Crystal record: GaAl3PSb3 (Pm)

GaAl3PSb3 was derived from GaAl3PAs3 (Pm; itself made from AlAs by substitution) by replacing As by Sb.

How was it computed?
Structure relaxed by r2SCAN in our DFT code. Also run on that structure: G0W0@PBE (VASP). Relaxed separately: PBEsol (VASP).

Computing times, on virtual CPUs of a shared Intel Xeon (Granite Rapids) server
Method | k-points | One run
r2SCAN (our DFT code) | 4×6×4 | 1.9 min on 2 CPUs
r2SCAN (VASP) | 4×6×4 | not given
PBEsol (VASP) | 4×6×4 | not given
r2SCAN+rVV10 (VASP) | 4×6×4 | not given
PBE0 (VASP) | 2×3×2 | not given
G0W0@PBE (VASP) | 2×3×2 | not given
One run is the wall time to compute the 8-atom cell from scratch, at fixed geometry with those k-points, plus any analysis of its bands, orbitals and charges, which differs between methods.

The G0W0@PBE gap is rough, as its k-mesh is coarse. The formation energy's elemental references include orthorhombic P.

What does the calculation predict?
Property | r2SCAN | G0W0@PBE | PBEsol
Band gap (eV) | 0.76 | 1.01 | 0.34
Formation energy (eV/atom) | −0.310 | n/a | −0.166
Volume per atom (Å³) | 26.85 | n/a | 26.66
Bulk modulus (GPa) | n/a | n/a | 59

In r2SCAN the gap is direct; the valence edge is mainly Sb p. The hybrid PBE0 in the program VASP disagrees on the band gap, giving 1.81 eV.

What is known of its stability?
At 0 K, PBEsol finds no imaginary vibration at the zone centre.

Where are the atoms?
{"space_group": "Pm (No. 6)", "abc_angstrom": [6.954, 4.22, 7.319], "angles": [90, 90.03, 90], "sites": [["Al", "1b", 0.0061, 0.5, 0.3341], ["Al", "1a", 0.5115, 0, 0.1427], ["Al", "1b", 0.5106, 0.5, 0.6892], ["P", "1a", 0.6223, 0, 0.8312], ["Ga", "1a", 0.9687, 0, 0.8335], ["Sb", "1b", 0.6253, 0.5, 0.3358], ["Sb", "1a", 0.1289, 0, 0.1578], ["Sb", "1b", 0.1227, 0.5, 0.6758]]}